In7AlN4P4 (P3m1)

In7AlN4P4 was built from Ga7AlN4P4 (P3m1; itself made from GaN by substitution) by replacing Ga by In.

How was it computed?
We optimised the atoms and lattice with plane-wave r2SCAN in our DFT code, keeping the symmetry. For comparison we relaxed it with PBEsol (our DFT code).

Computing times, on virtual CPUs of a shared AMD EPYC server
Method | k-points | One run
r2SCAN (our DFT code) | 7×7×1 | 55 s on 1 CPU
r2SCAN (VASP) | 7×7×1 | not given
PBEsol (our DFT code) | 7×7×1 | 34 s on 1 CPU
r2SCAN-L (VASP) | 7×7×1 | not given
r2SCAN+rVV10 (VASP) | 7×7×1 | not given
M08-HX (VASP) | 4×4×1 | not given
HSE06 (VASP) | 8×8×1 | not given
One run is the wall time to compute the 16-atom cell from scratch, at fixed geometry with those k-points, plus any analysis of its bands, orbitals and charges, which differs between methods. HSE06 (VASP) takes its exact exchange from every second k-point along each axis.

A machine-learned potential finds that this structure, once disturbed, distorts and gains at least 37 meV per atom. The formation energy's elemental references include orthorhombic P. The hardness isn't simulated, but is estimated as 0.151 times the shear modulus, by Teter's empirical rule. In tests on known covalent crystals, that was typically within 20% of the measured hardness, and at times 50% off. It leaves out the hardening of real samples by alloying, dopants and other defects.

Where are the atoms?
The crystal is trigonal (P3m1). Its primitive cell in POSCAR format:
In7AlN4P4
1.0
3.7987 0 0
-1.8994 3.2898 0
0 0 25.1231
N Al P In
4 1 4 7
Direct
0 0 0.2198
0.6667 0.3333 0.1111
0 0 0.4755
0.6667 0.3333 0.5833
0 0 0.5993
0.6667 0.3333 0.345
0 0 0.6933
0 0 0.9809
0.6667 0.3333 0.837
0 0 0.1339
0.6667 0.3333 0.243
0 0 0.3885
0.6667 0.3333 0.4971
0.6667 0.3333 0.7367
0 0 0.8809
0.6667 0.3333 0.0247

What is known of its stability?
At 0 K, PBEsol finds no imaginary vibration at the zone centre, though the machine-learned potential PET-OMat-S finds it unstable, with imaginary vibration in a supercell of 64 atoms (down to 145i cm⁻¹).

What does the calculation predict?
Property | Method and value
Formation energy (eV/atom) | r2SCAN gives −0.092, PBEsol gives 0.015
Volume per atom (Å³) | r2SCAN gives 19.62, PBEsol gives 19.37
Bulk modulus (GPa) | PBEsol gives 89
Vickers hardness estimate (GPa) | PBEsol gives 4.5

It has no band gap in r2SCAN. It has none in HSE06 either. M08-HX typically makes a semiconductor's gap 2.1 eV too wide. The hybrid M08-HX in the program VASP disagrees on the band gap, giving 1.45 eV.